Relaxed structures: Ge9Si5

In Ge9Si5, one Ge atom in 27 (site 2 of 9) was replaced by Al, P or Sb. All runs used one cell of 42 atoms, in which the atoms and the lattice relaxed.

Ge9Si5 (Cm), relaxed in r2SCAN (VASP):
{"group": "Cm", "cell": {"a": 6.835, "b": 3.946, "c": 22.656, "beta": 95.77}, "sites": [["Ge", "2a", 0.0728, 0.5, 0.7162], ["Ge", "2a", 0.1427, 0, 0.4284], ["Ge", "2a", 0.177, 0.5, 0.0319], ["Ge", "2a", 0.2132, 0.5, 0.1409], ["Ge", "2a", 0.322, 0.5, 0.466], ["Ge", "2a", 0.3588, 0.5, 0.5749], ["Ge", "2a", 0.3923, 0, 0.1783], ["Ge", "2a", 0.4285, 0, 0.2872], ["Ge", "2a", 0.4636, 0.5, 0.8906], ["Si", "2a", 0.0371, 0.5, 0.6097], ["Si", "2a", 0.1069, 0, 0.3221], ["Si", "2a", 0.2511, 0, 0.7514], ["Si", "2a", 0.2853, 0, 0.8554], ["Si", "2a", 0.4987, 0.5, 0.9971]]}

Ge9Si5 (Cm), relaxed in PBEsol (GPAW):
{"group": "Cm", "cell": {"a": 6.851, "b": 3.955, "c": 22.701, "beta": 95.78}, "sites": [["Ge", "2a", 0.0722, 0.5, 0.7163], ["Ge", "2a", 0.1428, 0, 0.4284], ["Ge", "2a", 0.1772, 0.5, 0.0319], ["Ge", "2a", 0.2136, 0.5, 0.1408], ["Ge", "2a", 0.322, 0.5, 0.466], ["Ge", "2a", 0.3583, 0.5, 0.5749], ["Ge", "2a", 0.3928, 0, 0.1783], ["Ge", "2a", 0.4291, 0, 0.2872], ["Ge", "2a", 0.4634, 0.5, 0.8904], ["Si", "2a", 0.0366, 0.5, 0.6098], ["Si", "2a", 0.1074, 0, 0.3221], ["Si", "2a", 0.2505, 0, 0.7515], ["Si", "2a", 0.2851, 0, 0.8553], ["Si", "2a", 0.4989, 0.5, 0.997]]}

Al substituting for Ge (site 2 of 9) in Ge9Si5 (Cm), 1 in 27, relaxed in r2SCAN (VASP):
42
Lattice="-5.9243 -3.4203 -0.0016 -5.9244 3.4204 -0.0031 1.9659 -1.135 -22.5452" pbc="T T T"
Si -5.935 -1.14 -22.479
Si -1.981 -1.131 -22.478
Si -3.95 2.281 -22.48
Ge -5.924 -1.132 -20.074
Ge -1.982 -1.145 -20.073
Ge -3.964 2.289 -20.075
Si -7.907 0 -19.288
Si -3.953 0.007 -19.286
Si -0.012 0.007 -19.285
Si -7.909 0.003 -16.94
Si -3.957 0.008 -16.938
Si -0.012 0.007 -16.937
Ge -3.96 -2.274 -16.153
Ge -5.935 1.146 -16.154
Ge -1.985 1.146 -16.145
Si -3.958 -2.274 -13.746
Si -5.934 1.145 -13.748
Si -1.983 1.145 -13.741
Ge -5.933 -1.135 -12.964
Ge -1.984 -1.136 -12.963
Ge -3.959 2.286 -12.97
Ge -5.929 -1.137 -10.505
Ge -1.979 -1.138 -10.504
Ge -3.955 2.283 -10.515
Ge -7.907 0.001 -9.666
Ge -3.954 0.007 -9.664
Ge -0.002 0.001 -9.662
Si -7.908 -0.003 -7.267
Si -3.952 0.01 -7.265
Si 0.005 -0.003 -7.263
Ge -3.952 -2.264 -6.476
Ge -5.939 1.134 -6.477
Ge -1.965 1.135 -6.476
Ge -3.946 -2.286 -4.024
Ge -5.918 1.14 -4.025
Ge -1.974 1.14 -4.023
Ge -5.923 -1.14 -3.205
Ge -1.974 -1.141 -3.204
Al -3.948 2.279 -3.155
Ge -5.92 -1.142 -0.729
Ge -1.971 -1.142 -0.727
Ge -3.945 2.278 -0.697

Al substituting for Ge (site 2 of 9) in Ge9Si5 (Cm), 1 in 27, relaxed in PBEsol (GPAW):
42
Lattice="-5.9381 -3.428 -0.0017 -5.9384 3.4286 -0.0034 1.9697 -1.1372 -22.5854" pbc="T T T"
Si -5.949 -1.139 -22.517
Si -1.988 -1.134 -22.516
Si -3.964 2.289 -22.519
Ge -5.936 -1.133 -20.107
Ge -1.986 -1.149 -20.105
Ge -3.975 2.295 -20.108
Si -7.926 -0.002 -19.321
Si -3.961 0.008 -19.319
Si -0.013 0.008 -19.318
Si -7.925 0.001 -16.972
Si -3.963 0.006 -16.97
Si -0.009 0.005 -16.969
Ge -3.966 -2.28 -16.185
Ge -5.946 1.147 -16.187
Ge -1.986 1.147 -16.176
Si -3.965 -2.281 -13.774
Si -5.945 1.146 -13.775
Si -1.984 1.146 -13.767
Ge -5.944 -1.138 -12.989
Ge -1.986 -1.14 -12.987
Ge -3.966 2.29 -12.997
Ge -5.943 -1.139 -10.526
Ge -1.984 -1.14 -10.524
Ge -3.965 2.289 -10.537
Ge -7.927 0.001 -9.684
Ge -3.964 0.008 -9.683
Ge -0.002 0.001 -9.68
Si -7.931 -0.002 -7.28
Si -3.963 0.013 -7.279
Si 0.004 -0.002 -7.276
Ge -3.964 -2.267 -6.487
Ge -5.957 1.138 -6.489
Ge -1.972 1.138 -6.486
Ge -3.96 -2.289 -4.03
Ge -5.936 1.146 -4.031
Ge -1.983 1.145 -4.029
Ge -5.94 -1.141 -3.211
Ge -1.982 -1.142 -3.209
Al -3.961 2.287 -3.157
Ge -5.936 -1.143 -0.731
Ge -1.978 -1.144 -0.729
Ge -3.956 2.284 -0.693

P substituting for Ge (site 2 of 9) in Ge9Si5 (Cm), 1 in 27, relaxed in r2SCAN (VASP):
42
Lattice="-5.9173 -3.4093 0.0056 -5.9233 3.4198 0.0113 2.0066 -1.1585 -22.4883" pbc="T T T"
Si -5.885 -1.152 -22.434
Si -1.939 -1.156 -22.44
Si 2.003 -1.156 -22.443
Ge -5.908 -1.152 -20.033
Ge -1.95 -1.137 -20.038
Ge -3.916 2.261 -20.029
Si 0.029 -0.017 -19.253
Si -7.869 -0.001 -19.242
Si -3.927 -0.014 -19.248
Si -7.875 0 -16.898
Si -3.931 -0.01 -16.904
Si 0.021 -0.012 -16.908
Ge -3.924 -2.285 -16.11
Ge -5.9 1.132 -16.105
Ge -1.954 1.128 -16.118
Si -3.928 -2.284 -13.709
Si -5.903 1.134 -13.704
Si -1.957 1.13 -13.714
Ge -5.9 -1.145 -12.925
Ge -1.953 -1.147 -12.93
Ge -3.928 2.268 -12.917
Ge -5.901 -1.143 -10.468
Ge -1.954 -1.147 -10.473
Ge -3.929 2.269 -10.453
Ge -7.867 -0.001 -9.61
Ge -3.926 -0.015 -9.616
Ge 0.016 -0.009 -9.624
Si -7.872 0.005 -7.214
Si -3.934 -0.014 -7.219
Si 0.005 -0.003 -7.227
Ge -3.93 -2.302 -6.445
Ge -5.889 1.145 -6.44
Ge -1.976 1.141 -6.448
Ge -3.942 -2.311 -3.983
Ge -5.886 1.16 -3.977
Ge -1.998 1.153 -3.986
P -3.94 2.275 -3.159
Ge -5.912 -1.135 -3.121
Ge -1.967 -1.141 -3.127
Ge -5.921 -1.131 -0.689
Ge -1.975 -1.136 -0.694
Ge -3.954 2.283 -0.741

P substituting for Ge (site 2 of 9) in Ge9Si5 (Cm), 1 in 27, relaxed in PBEsol (GPAW):
42
Lattice="-5.9346 -3.4183 0.0065 -5.9415 3.4303 0.013 2.0175 -1.1648 -22.5124" pbc="T T T"
Si -5.9 -1.157 -22.456
Si -1.941 -1.161 -22.462
Si -3.927 2.267 -22.451
Ge -1.952 -1.139 -20.054
Ge -5.924 -1.158 -20.048
Ge -3.924 2.265 -20.043
Si -7.889 0.001 -19.26
Si -3.938 -0.017 -19.267
Si 0.034 -0.02 -19.272
Si -7.893 0 -16.914
Si -3.939 -0.013 -16.92
Si 0.026 -0.015 -16.926
Ge -3.93 -2.295 -16.129
Ge -5.912 1.133 -16.122
Ge -1.956 1.129 -16.141
Si -3.934 -2.294 -13.722
Si -5.915 1.136 -13.716
Si -1.96 1.131 -13.73
Ge -5.913 -1.15 -12.942
Ge -1.953 -1.152 -12.948
Ge -3.934 2.272 -12.928
Ge -5.918 -1.147 -10.481
Ge -1.959 -1.15 -10.488
Ge -3.94 2.275 -10.459
Ge -7.888 0 -9.622
Ge -3.937 -0.018 -9.629
Ge 0.017 -0.01 -9.637
Si -7.892 0.008 -7.22
Si -3.946 -0.018 -7.226
Si 0.003 -0.002 -7.235
Ge -3.941 -2.311 -6.454
Ge -1.983 1.145 -6.458
Ge -5.903 1.15 -6.448
Ge -3.952 -2.32 -3.987
Ge -5.901 1.164 -3.98
Ge -2.007 1.159 -3.99
P -3.952 2.282 -3.156
Ge -5.929 -1.14 -3.121
Ge -1.971 -1.144 -3.127
Ge -5.94 -1.134 -0.683
Ge -1.981 -1.138 -0.689
Ge -3.967 2.29 -0.738

Sb substituting for Ge (site 2 of 9) in Ge9Si5 (Cm), 1 in 27, relaxed in r2SCAN (VASP):
42
Lattice="-5.9575 -3.4321 0.0069 -5.964 3.4433 0.0139 2.0277 -1.1707 -22.596" pbc="T T T"
Si -1.949 -1.193 -22.475
Si 2.001 -1.155 -22.482
Si -5.899 -1.148 -22.468
Ge -5.927 -1.152 -20.065
Ge -1.959 -1.167 -20.072
Ge -3.956 2.284 -20.065
Si -7.919 -0.014 -19.293
Si -3.941 -0.01 -19.299
Si 0.025 -0.014 -19.306
Si -3.95 -0.007 -16.954
Si 0.021 -0.012 -16.961
Si -7.926 -0.008 -16.947
Ge -3.948 -2.301 -16.18
Ge -5.939 1.137 -16.173
Ge -1.963 1.133 -16.174
Si -3.95 -2.299 -13.776
Si -5.942 1.139 -13.769
Si -1.965 1.135 -13.772
Ge -5.935 -1.154 -12.994
Ge -1.962 -1.158 -13.001
Ge -3.953 2.282 -13.003
Ge -5.937 -1.153 -10.533
Ge -1.963 -1.157 -10.54
Ge -3.954 2.283 -10.545
Ge -7.926 -0.01 -9.699
Ge -3.948 -0.006 -9.706
Ge 0.03 -0.017 -9.714
Si -7.93 -0.006 -7.302
Si -3.954 -0.005 -7.308
Si 0.024 -0.014 -7.317
Ge -3.949 -2.294 -6.551
Ge -1.958 1.131 -6.555
Ge -5.945 1.135 -6.544
Ge -3.967 -2.144 -4.093
Ge -6.084 1.075 -4.086
Ge -1.85 1.068 -4.097
Sb -3.963 2.288 -3.155
Ge -1.977 -1.15 -3.136
Ge -5.95 -1.145 -3.129
Ge -5.965 -1.137 -0.665
Ge -1.991 -1.141 -0.672
Ge -3.983 2.299 -0.511

Sb substituting for Ge (site 2 of 9) in Ge9Si5 (Cm), 1 in 27, relaxed in PBEsol (GPAW):
42
Lattice="-5.9695 -3.4387 0.0075 -5.9762 3.4503 0.0151 2.0351 -1.175 -22.6271" pbc="T T T"
Si -5.909 -1.151 -22.497
Si -1.951 -1.196 -22.504
Si 2.006 -1.158 -22.511
Ge -5.937 -1.156 -20.089
Ge -1.961 -1.169 -20.096
Ge -3.961 2.287 -20.088
Si -7.933 -0.015 -19.317
Si -3.947 -0.011 -19.324
Si 0.027 -0.016 -19.332
Si -7.937 -0.01 -16.97
Si -3.953 -0.01 -16.978
Si 0.026 -0.015 -16.985
Ge -3.95 -2.309 -16.205
Ge -5.945 1.137 -16.197
Ge -1.962 1.132 -16.2
Si -3.953 -2.307 -13.796
Si -5.948 1.138 -13.788
Si -1.964 1.134 -13.792
Ge -5.942 -1.159 -13.014
Ge -1.961 -1.164 -13.021
Ge -3.955 2.283 -13.022
Ge -1.965 -1.161 -10.556
Ge -3.96 2.286 -10.56
Ge -5.947 -1.156 -10.548
Ge -7.94 -0.011 -9.714
Ge -3.954 -0.007 -9.721
Ge 0.031 -0.018 -9.73
Si -7.947 -0.004 -7.31
Si -3.963 -0.005 -7.318
Si 0.021 -0.012 -7.326
Ge -3.959 -2.3 -6.559
Ge -5.957 1.139 -6.552
Ge -1.966 1.135 -6.562
Ge -3.974 -2.152 -4.097
Ge -6.093 1.079 -4.089
Ge -1.859 1.073 -4.1
Sb -3.972 2.293 -3.156
Ge -1.98 -1.152 -3.135
Ge -5.962 -1.148 -3.127
Ge -5.979 -1.138 -0.661
Ge -1.997 -1.142 -0.669
Ge -3.993 2.305 -0.513
